CuIF6 (P3m1)

This crystal was modelled from AgIF6 (R-3) by replacing Ag by Cu, then rearranging the Cu and I atoms into a pattern of space group P3m1.

The geometry is from r2SCAN (VASP, 520 eV cutoff) under symmetry constraints. Values from the machine-learned potential PET-MAD-S 1.6 follow a separate relaxation.

Computing times, on virtual CPUs of a shared Intel Xeon server
Method | k-points | One run
r2SCAN (VASP) | 7×7×2 | not given
r2SCAN (GPAW) | 7×7×2 | 29 min on 8 CPUs
HLE17 (VASP) | 7×7×2 | not given
HSE06 (VASP) | 4×4×1 | not given
PET-MAD-S 1.6 | n/a | under 1 s on 1 CPU
PBEsol+DMFT (w2dynamics) | 8×8×2 | not given
One run is the wall time to compute the 24-atom cell from scratch, at fixed geometry with those k-points, plus any analysis of its bands, orbitals and charges, which differs between methods. DMFT's k-points and times are for primitive cells, which can have fewer atoms, and one run covers its bands and all the iterations of its loop.

A machine-learned potential finds that this structure, once disturbed, distorts and gains at least 56 meV per atom. The formation energy's elemental references include the I2 molecule. The density of states is a broadened average over interpolated bands, and can be 20% or more from the value at the Fermi level itself.

Method | Formation energy (eV/atom) | Volume per atom (Å³) | Density of states within 0.4 eV of E_F (states/eV per atom)
r2SCAN | −1.484 | 17.97 | 0.36
PET-MAD-S 1.6 | −1.458 | 17.89 | n/a

It has no band gap in r2SCAN, and the states at the Fermi level are mainly Cu d and F p. Dynamical mean-field theory (PBEsol+DMFT in w2dynamics; U = 9.4 eV and J = 0.98 eV on Cu d; a static U of 12 eV on F p and 3 eV on I p) describes the paramagnet at 600 K. Such results depend on U and J, and some true Mott insulators stay metals. The paramagnet is a semimetal, or has a gap too narrow to survive at this temperature. It has unscreened d moments of up to 1.0 μB.

At 0 K, PET-MAD-S 1.6 finds it unstable, with imaginary vibration at the zone centre (down to 269i cm⁻¹). In r2SCAN another ordering, of space group R-3, lies 46 meV/atom lower.

data_CuIF6
_symmetry_space_group_name_H-M 'P3m1'
_symmetry_Int_Tables_number 156
_cell_length_a 5.679
_cell_length_b 5.679
_cell_length_c 15.438
_cell_angle_alpha 90
_cell_angle_beta 90
_cell_angle_gamma 120
loop_
_atom_site_label
_atom_site_fract_x
_atom_site_fract_y
_atom_site_fract_z
F1 0.1549 0.3097 0.4417
F2 0.3297 0.1648 0.0408
F3 0.0061 0.503 0.7411
F4 0.3285 0.1642 0.5933
F5 0.0272 0.5136 0.2969
F6 0.1631 0.3262 0.8888
Cu1 0 0 0.9739
Cu2 0.6667 0.3333 0.6496
I1 0.3333 0.6667 0.3735
Cu3 0 0 0.5295
I2 0.6667 0.3333 0.1369
I3 0.3333 0.6667 0.8153